Monoclinic Sr4SeSBr4 from first principles

Sr4SeSBr4 was derived from Sr2SeBr2 (R-3m) by replacing 50% of the Se by S in an ordered pattern.

The geometry is from HSE06+D3 (VASP, 450 eV cutoff) under symmetry constraints. Values from r2SCAN+D3(BJ) (our DFT code), the machine-learned potential PET-MAD-S 1.6+D3(BJ) and r2SCAN+rVV10 (our DFT code) follow a separate relaxation.

Computing times, on virtual CPUs of a shared AMD EPYC server
Method | k-points | One run
HSE06+D3 (VASP) | 3×2×3 | not given
r2SCAN+D3(BJ) (our DFT code) | 6×3×6 | 72 s on 1 CPU
r2SCAN+rVV10 (our DFT code) | 6×3×6 | 47 s on 1 CPU
DD-r2SCANH (our DFT code) | 3×2×3 | 73 s on 2 CPUs
PET-MAD-S 1.6+D3(BJ) | n/a | under 1 s on 1 CPU
One run is the wall time to compute the 10-atom cell from scratch, at fixed geometry with those k-points, plus any analysis of its bands, orbitals and charges, which differs between methods. One run of DD-r2SCANH (our DFT code) leaves out the run for its permittivity. Semilocal runs correct the energies, forces and stresses of HSE06+D3 (VASP) for a coarse k-mesh, and a single run's time leaves them out.

The formation energy's elemental references include the Br2 molecule and the S8 molecule. HSE06+D3 (VASP): In tests on layered crystals, this functional mostly had a layer's own lattice within 1%, but put the layers 2 to 3% too far apart. The HSE06+D3 k-mesh is coarse, which can put its gap about 0.1 eV off.

Property | HSE06+D3 | r2SCAN+D3(BJ) | PET-MAD-S 1.6+D3(BJ) | r2SCAN+rVV10
Band gap (eV) | 4.52 | 3.95 | n/a | 3.90
Formation energy (eV/atom) | n/a | −2.531 | −2.553 | −2.521
Volume per atom (Å³) | 33.92 | 33.33 | 33.08 | 33.19
Bulk modulus (GPa) | n/a | n/a | 23 | n/a
Harmonic-mean hole mass (m_e) | n/a | 1.06 | n/a | 1.02
Shear modulus (GPa) | n/a | n/a | 13 | n/a

The hybrid DD-r2SCANH in our DFT code disagrees on the band gap, giving 5.80 eV.

At 0 K, HSE06+D3 finds no imaginary vibration at the zone centre.

{"space_group": "C2/m (No. 12)", "abc_angstrom": [20.048, 4.436, 7.691], "angles": [90, 97.29, 90], "sites": [["S", "2a", 0, 0, 0], ["Se", "2d", 0, 0.5, 0.5], ["Br", "4i", 0.3299, 0, 0.1089], ["Br", "4i", 0.1676, 0, 0.3874], ["Sr", "4i", 0.5867, 0, 0.1911], ["Sr", "4i", 0.089, 0, 0.7002]]}